Relaxed structures: LiNbO3

In LiNbO3, a fraction x of the Li atoms was replaced by Na. Every composition used one cell of 10 atoms with 2 of these sites, and the atoms and the lattice relaxed.

NaNbO3 (R-3), relaxed in PBE (VASP):
{"group": "R-3", "cell": {"a": 5.382, "c": 15.864}, "sites": [["Na", "6c", 0, 0, 0.3583], ["Nb", "6c", 0, 0, 0.1486], ["O", "18f", 0.0097, 0.3976, 0.4286]]}
